Computed properties of Sc3Ru2Co (P4/mmm)

The starting structure is a calculated one from the Alexandria database (agm002184980).

Method
Structure relaxed by PBEsol in our DFT code. Also run on that structure: the hybrid HSE06 (our DFT code) and r2SCAN (VASP). Relaxed separately: the machine-learned potential MACE-MPA-0.

Computing times, on virtual CPUs of a shared AMD EPYC server
Method | k-points | One run
PBEsol (our DFT code) | 11×11×4 | 22 s on 1 CPU
r2SCAN (VASP) | 11×11×4 | not given
r2SCAN-L (VASP) | 11×11×4 | not given
HSE06 (our DFT code) | 10×10×4 | 56 s on 4 CPUs
HISS (our DFT code) | 10×10×4 | 67 s on 4 CPUs
MACE-MPA-0 | n/a | under 1 s on 1 CPU
PBEsol+DMFT (w2dynamics) | 12×12×4 | not given
One run is the wall time to compute the 6-atom cell from scratch, at fixed geometry with those k-points, plus any analysis of its bands, orbitals and charges, which differs between methods. DMFT's k-points and times are for primitive cells, which can have fewer atoms, and one run covers its bands and all the iterations of its loop.

The properties listed below are for a state with no moment on Co. HSE06 tends to make a metal's bands too wide and its moments too large, so a GGA is often nearer to measurement. The density of states is a broadened average over interpolated bands, and can be 20% or more from the value at the Fermi level itself.

Properties
Formation energy (eV/atom): PBEsol gives −0.463, MACE-MPA-0 gives −0.491
Volume per atom (Å³): PBEsol gives 15.44, MACE-MPA-0 gives 16.24
Bulk modulus (GPa): MACE-MPA-0 gives 136
Density of states within 0.4 eV of E_F (states/eV per atom): PBEsol gives 0.82, HSE06 gives 0.40, r2SCAN gives 0.65

It has no band gap in PBEsol, and the states at the Fermi level are mainly Ru d and Co d. It has none in HSE06 or HISS either. Dynamical mean-field theory (PBEsol+DMFT in w2dynamics; U = 7.3 eV and J = 0.88 eV on Co d; U = 4.7 eV and J = 0.62 eV on Ru d) describes the paramagnet at 600 K. Such results depend on U and J. The paramagnet is a Fermi liquid. It has a mass enhancement of 1.2 and no large unscreened d moment.

Stability
At 0 K, MACE-MPA-0 finds no imaginary vibration in a supercell of 24 atoms.

Structure
The crystal is tetragonal (P4/mmm). Its primitive cell in fractional coordinates:
a, b, c = 3.142, 3.142, 9.386 Å; α, β, γ = 90°, 90°, 90°
Sc 0 0 0
Sc 0 0 0.3368
Sc 0 0 0.6632
Co 0.5 0.5 0.5
Ru 0.5 0.5 0.1714
Ru 0.5 0.5 0.8286